Trigonal CsScTe2 from first principles

This crystal was derived from CsBiTe2 (R3m) by replacing Bi by Sc.

We optimised the atoms and lattice with plane-wave r2SCAN in VASP, keeping the symmetry. We then ran the hybrid HSE06 (VASP) on the result.

Computing times, on virtual CPUs of a shared AMD EPYC server
Method | k-points | One run
r2SCAN (VASP) | 7×7×7 | 2.3 min on 1 CPU
revTPSS (VASP) | 7×7×7 | 4.1 min on 1 CPU
HSE06 (VASP) | 4×4×4 | 5 min on 6 CPUs
M05 (VASP) | 4×4×4 | 7.6 min on 6 CPUs
One run is the wall time to compute the 4-atom cell from scratch, at fixed geometry with those k-points, plus any analysis of its bands, orbitals and charges, which differs between methods.

Spin-orbit coupling is left out of the properties listed below, though the crystal holds Te. For the thermal conductivity, force constants were fitted to randomly displaced supercells, with k-meshes of their own, for the phonons' Boltzmann equation with three-phonon, four-phonon and isotope scattering. The crystal is perfect, ordered and at its 0 K volume, and conduction and scattering by electrons are left out. With r2SCAN or PBEsol, half of about 90 measured crystals came within a fifth and nine in ten within a factor of 2, not counting the softest and most anharmonic, for which no value is given. Where no program gave Born charges under r2SCAN, PBEsol's were used, which in eleven tests changed a value by up to 4%. A learned potential lacks long-range dipole forces, and is typically 10 to 25% from DFT.

Property | Method and value
Band gap (eV) | r2SCAN gives 1.25, HSE06 gives 1.71
Formation energy (eV/atom) | r2SCAN gives −1.472
Volume per atom (Å³) | r2SCAN gives 36.43
Mean lattice thermal conductivity at 300 K (W/(m K)) | r2SCAN gives 2.12

In r2SCAN the gap is indirect; the valence edge is mainly Te p; the conduction edge is mainly Sc d. M05 typically makes a semiconductor's gap 0.8 eV too wide. The hybrid M05 in the program VASP disagrees on the band gap, giving 2.49 eV. PBEsol in the program VASP disagrees on the band gap, giving 0.76 eV.

At 0 K, r2SCAN finds no imaginary vibration at the zone centre.

The crystal is trigonal, R3m (No. 160, hexagonal axes), with a = 4.348 Å, c = 26.694 Å. Its sites are Te 3a (0, 0, 0.5611), 3a (0, 0, 0.7742); Cs 3a (0, 0, 0.9998); Sc 3a (0, 0, 0.1679).